Relaxed structures: BiSbSeTe2

In a sheet of BiSbSeTe2, a fraction x of the Bi atoms was replaced by Sc. Every composition used one cell of 10 atoms with 2 of these sites, and the atoms and the in-plane lattice relaxed.

A sheet of ScBiSb2Se2Te4, relaxed in PBE (GPAW):
10
Lattice="0 4.1805 0 -7.3892 0 0 0 0 20.0403" pbc="T T F"
Te -4.995 0 6.403
Te -1.207 2.09 6.406
Sb -7.358 0 8.036
Bi -3.745 2.09 8.332
Se -2.608 0 10.13
Se -6.02 2.09 10.169
Sc -4.854 0 11.634
Sb -1.276 2.09 12.096
Te -3.791 2.09 13.448
Te -7.228 0 13.547

A sheet of ScSbSeTe2, relaxed in PBE (GPAW):
10
Lattice="0 4.0706 0 -7.4053 0 0 0 0 19.8725" pbc="T T F"
Te -4.944 0 6.53
Te -1.437 2.035 6.458
Sb -0.005 0 7.93
Sc -3.837 2.035 8.38
Se -2.716 0 9.826
Se -5.919 2.035 10.047
Sc -4.798 0 11.492
Sb -1.225 2.035 11.943
Te -3.691 2.035 13.342
Te -7.198 0 13.414
